Orthorhombic Au2TeSe from first principles

Au2TeSe was built from Ag2TeS (Cmc21) by replacing Ag by Au, then replacing S by Se.

How was it computed?
Our DFT code relaxed the cell in PBEsol, with our DFT code's soft PAW datasets, plane waves to 420 eV, Gaussian smearing of 0.1 eV. A copy was also relaxed with the hybrid HSE06 (our DFT code) and the machine-learned potential PET-MAD-S 1.6.

Computing times, on virtual CPUs of a shared AMD EPYC server
Method | k-points | One run
PBEsol (our DFT code) | 9×9×4 | 1.9 min on 1 CPU
HSE06 (our DFT code) | 7×7×3 | 80 s on 6 CPUs
PET-MAD-S 1.6 | n/a | under 1 s on 1 CPU
One run is the wall time to compute the 8-atom cell from scratch, at fixed geometry with those k-points, plus any analysis of its bands, orbitals and charges, which differs between methods.

HSE06 tends to make a metal's bands too wide and its moments too large, so a GGA is often nearer to measurement. The density of states is a broadened average over interpolated bands, and can be 20% or more from the value at the Fermi level itself.

What does the calculation predict?
Formation energy (eV/atom): PBEsol gives 0.064, HSE06 gives 0.040, PET-MAD-S 1.6 gives 0.046
Volume per atom (Å³): PBEsol gives 24.68, HSE06 gives 25.95, PET-MAD-S 1.6 gives 26.52
Bulk modulus (GPa): PBEsol gives 51, PET-MAD-S 1.6 gives 32
Density of states within 0.4 eV of E_F (states/eV per atom): PBEsol gives 0.33, HSE06 gives 0.21
Shear modulus (GPa): PBEsol gives 11, PET-MAD-S 1.6 gives 7

It has no band gap in PBEsol. It has none in HSE06 either. r2SCAN in our DFT code has no result, as it relaxes the crystal to another structure. rMS-RPBEl in the program VASP has no result, as it relaxes the crystal to another structure.

What is known of its stability?
At 0 K, PBEsol finds no imaginary vibration at the zone centre. In PBEsol it is unstable against its elements.

Where are the atoms?
data_Au2TeSe
_symmetry_space_group_name_H-M 'Cmc21'
_symmetry_Int_Tables_number 36
_cell_length_a 4.154
_cell_length_b 11.533
_cell_length_c 8.242
_cell_angle_alpha 90
_cell_angle_beta 90
_cell_angle_gamma 90
loop_
_atom_site_label
_atom_site_fract_x
_atom_site_fract_y
_atom_site_fract_z
Se1 0 0.3279 0.181
Au1 0 0.0818 0.0227
Au2 0 0.7067 0.1409
Te1 0 0.5356 0.4116